Relaxed structures: CuFeTi2O6

One point defect at a time was put into CuFeTi2O6: Ti vacancy (site 1 of 2); Cu vacancy. The perfect cell has 40 atoms. Its lattice was held, and the atoms relaxed.

CuFeTi2O6 (R3), spin-polarized, relaxed in PBEsol:
{"group": "R3", "cell": {"a": 5.04, "c": 13.816}, "sites": [["Cu", "3a", 0, 0, 0.6322], ["Fe", "3a", 0, 0, 0.353], ["O", "9b", 0.0034, 0.6838, 0.7568], ["O", "9b", 0.0484, 0.3519, 0.9154], ["Ti", "3a", 0, 0, 0.1464], ["Ti", "3a", 0, 0, 0.8517]]}

A neutral Ti vacancy (site 1 of 2) in CuFeTi2O6 (R3), 40-atom cell, spin-polarized, relaxed in PBEsol:
{"group": "R3", "cell": {"a": 10.08, "c": 13.816}, "sites": [["Cu", "3a", 0, 0, 0.3578], ["Cu", "9b", 0.1685, 0.8303, 0.6861], ["Fe", "3a", 0, 0, 0.6628], ["Fe", "9b", 0.0019, 0.4981, 0.6417], ["O", "9b", 0.0022, 0.84, 0.7447], ["O", "9b", 0.0027, 0.1653, 0.5828], ["O", "9b", 0.0046, 0.1589, 0.2453], ["O", "9b", 0.0059, 0.6698, 0.5752], ["O", "9b", 0.0219, 0.3525, 0.0907], ["O", "9b", 0.0263, 0.8487, 0.0827], ["O", "9b", 0.1506, 0.4625, 0.59], ["O", "9b", 0.1543, 0.6764, 0.0876], ["Ti", "3a", 0, 0, 0.1431], ["Ti", "9b", 0.1674, 0.3444, 0.1864], ["Ti", "9b", 0.1704, 0.817, 0.481]]}

A neutral Cu vacancy in CuFeTi2O6 (R3), 40-atom cell, spin-polarized, relaxed in PBEsol:
{"group": "R3", "cell": {"a": 10.08, "c": 13.816}, "sites": [["Cu", "9b", 0.1673, 0.8324, 0.6946], ["Fe", "3a", 0, 0, 0.6459], ["Fe", "9b", 0.1713, 0.3438, 0.9796], ["O", "9b", 0.0011, 0.1629, 0.2413], ["O", "9b", 0.0019, 0.6583, 0.2473], ["O", "9b", 0.0074, 0.1747, 0.5771], ["O", "9b", 0.0225, 0.8484, 0.0865], ["O", "9b", 0.024, 0.3484, 0.0837], ["O", "9b", 0.1423, 0.6774, 0.0857], ["O", "9b", 0.1555, 0.1427, 0.7528], ["O", "9b", 0.1666, 0.4927, 0.5791], ["Ti", "3a", 0, 0, 0.1512], ["Ti", "3a", 0, 0, 0.8568], ["Ti", "9b", 0.0016, 0.5014, 0.146], ["Ti", "9b", 0.1644, 0.8309, 0.1859]]}
